Crystal record: Sr2MgSe3 (P-3m1)

This crystal was modelled from Sr2MgS3 (P-3m1) by replacing S by Se.

How was it computed?
The geometry is from r2SCAN (our DFT code, 500 eV cutoff) under symmetry constraints. Single-point runs followed with the hybrid HSE06 (VASP).

Computing times, on virtual CPUs of a shared AMD EPYC server
Method | k-points | One run
r2SCAN (our DFT code) | 7×7×3 | not given
GLLB-SC (GPAW) | 7×7×3 | 1.9 min on 1 CPU
TASK (GPAW) | 7×7×3 | 2.5 min on 1 CPU
HSE06 (VASP) | 4×4×2 | not given
DD-r2SCANH (VASP) | 4×4×2 | not given
One run is the wall time to compute the 6-atom cell from scratch, at fixed geometry with those k-points, plus any analysis of its bands, orbitals and charges, which differs between methods. One run of DD-r2SCANH (VASP) leaves out the run for its permittivity.

For the thermal conductivity, force constants were fitted to randomly displaced supercells, with k-meshes of their own, for the phonons' Boltzmann equation with three-phonon, four-phonon and isotope scattering. The crystal is perfect, ordered and at its 0 K volume, and conduction and scattering by electrons are left out. With r2SCAN or PBEsol, half of about 90 measured crystals came within a fifth and nine in ten within a factor of 2, not counting the softest and most anharmonic, for which no value is given. Heat that tunnels between modes is added, by Wigner's formula. Where vibrations are sensitive to thermal motion, as here, PBEsol has typically come out a sixth too low. A random alloy can conduct several times less than an ordered one, and tens of times less if its masses differ widely. A learned potential lacks long-range dipole forces, and is typically 10 to 25% from DFT.

Where are the atoms?
Trigonal, P-3m1 (No. 164), with a = 4.249 Å, c = 10.428 Å
Mg 1a (0, 0, 0)
Se 1b (0, 0, 1/2), 2d (2/3, 1/3, 0.1397)
Sr 2d (1/3, 2/3, 0.3206)

What does the calculation predict?
Band gap (eV): r2SCAN gives 2.68, HSE06 gives 3.10
Formation energy (eV/atom): r2SCAN gives −2.019
Volume per atom (Å³): r2SCAN gives 27.17
Mean lattice thermal conductivity at 300 K (W/(m K)): r2SCAN gives 2.72

In r2SCAN the gap is indirect; the valence edge is mainly Se p; the conduction edge is mainly Sr d. GLLB-SC in the program GPAW disagrees on the band gap, giving 4.30 eV. PBEsol in our DFT code disagrees on the mean lattice thermal conductivity at 300 K, giving 3.42 W/(m K).

What is known of its stability?
At 0 K, r2SCAN finds no imaginary vibration at the zone centre.